Relaxed structures: HgCdSTe

Films of HgCdSTe with (11-20) faces were cut to different thicknesses. Each has the bulk's composition, and bare surfaces. Indices refer to the conventional cell of the ordered crystal (P3m1). The in-plane lattice was held at the bulk's, and all atoms relaxed.

HgCdSTe (P3m1), relaxed in r2SCAN (VASP):
{"group": "P3m1", "cell": {"a": 4.418, "c": 7.233}, "sites": [["Cd", "1a", 0, 0, 0.5252], ["Hg", "1c", "2/3", "1/3", 0.9791], ["S", "1a", 0, 0, 0.8758], ["Te", "1c", "2/3", "1/3", 0.37]]}

The (11-20) surface of HgCdSTe (P3m1), 4.4 Å film, relaxed in r2SCAN (VASP):
8
Lattice="7.2325 0 0 0 7.6521 0 0 0 15.1838" pbc="T T F"
Te 4.644 1.142 6.039
S 1.072 6.476 6.573
Hg 7.134 1.016 7.19
Cd 3.423 6.669 7.353
Cd 3.423 2.843 7.831
Hg 7.134 4.842 7.993
S 1.072 2.65 8.611
Te 4.644 4.968 9.145

The (11-20) surface of HgCdSTe (P3m1), 6.6 Å film, relaxed in r2SCAN (VASP):
12
Lattice="7.2325 0 0 0 7.6521 0 0 0 17.3677" pbc="T T F"
Te 4.559 1.586 6.169
S 1.007 6.274 6.545
Hg 7.014 0.724 6.945
Cd 3.38 6.86 6.889
S 0.989 2.416 8.684
Cd 3.566 2.526 8.684
Hg 0.424 4.925 8.684
Te 4.688 5.158 8.684
Hg 7.014 0.724 10.423
Cd 3.38 6.86 10.479
S 1.007 6.274 10.822
Te 4.559 1.586 11.199

The (11-20) surface of HgCdSTe (P3m1), 8.7 Å film, relaxed in r2SCAN (VASP):
16
Lattice="7.2325 0 0 0 7.6521 0 0 0 19.5515" pbc="T T F"
Te 4.584 1.403 6.004
S 0.966 6.449 6.584
Cd 3.371 6.813 7.055
Hg 7.016 0.96 7.182
Cd 3.526 2.506 8.363
Hg 0.234 4.898 8.387
S 0.999 2.506 8.787
Te 4.617 5.072 8.807
Te 4.617 1.246 10.745
S 0.999 6.332 10.764
Hg 0.234 1.072 11.165
Cd 3.526 6.332 11.189
Hg 7.016 4.786 12.37
Cd 3.371 2.987 12.496
S 0.966 2.623 12.967
Te 4.584 5.229 13.547
